Relaxed structures: Ba3HfTi2O9

In Ba3HfTi2O9, every Ti atom was replaced by Nb or Sn. Each began in the structure of Ba3HfTi2O9, and the atoms and the lattice relaxed within its symmetry.

Ba3HfNb2O9 (P4/mmm), relaxed in r2SCAN (VASP):
{"group": "P4/mmm", "cell": {"a": 4.115, "c": 12.397}, "sites": [["Ba", "1b", 0, 0, 0.5], ["Ba", "2g", 0, 0, 0.1683], ["Hf", "1c", 0.5, 0.5, 0], ["Nb", "2h", 0.5, 0.5, 0.3361], ["O", "1d", 0.5, 0.5, 0.5], ["O", "2f", 0, 0.5, 0], ["O", "2h", 0.5, 0.5, 0.1688], ["O", "4i", 0, 0.5, 0.3352]]}

Ba3HfNb2O9 (P4/mmm), relaxed in PBE (VASP):
{"group": "P4/mmm", "cell": {"a": 4.138, "c": 12.465}, "sites": [["Ba", "1a", 0, 0, 0], ["Ba", "2g", 0, 0, 0.3314], ["Hf", "1d", 0.5, 0.5, 0.5], ["Nb", "2h", 0.5, 0.5, 0.1638], ["O", "1c", 0.5, 0.5, 0], ["O", "2e", 0, 0.5, 0.5], ["O", "2h", 0.5, 0.5, 0.3308], ["O", "4i", 0, 0.5, 0.1646]]}

Ba3HfSn2O9 (Pmmm), held on the lattice of Ba3HfTi2O9, relaxed in r2SCAN (VASP):
{"group": "Pmmm", "cell": {"a": 4.061, "b": 4.131, "c": 12.073}, "sites": [["Ba", "1c", 0, 0, 0.5], ["Ba", "2q", 0, 0, 0.1681], ["Hf", "1f", 0.5, 0.5, 0], ["O", "1b", 0.5, 0, 0], ["O", "1e", 0, 0.5, 0], ["O", "1h", 0.5, 0.5, 0.5], ["O", "2r", 0, 0.5, 0.3336], ["O", "2s", 0.5, 0, 0.3336], ["O", "2t", 0.5, 0.5, 0.1677], ["Sn", "2t", 0.5, 0.5, 0.3339]]}
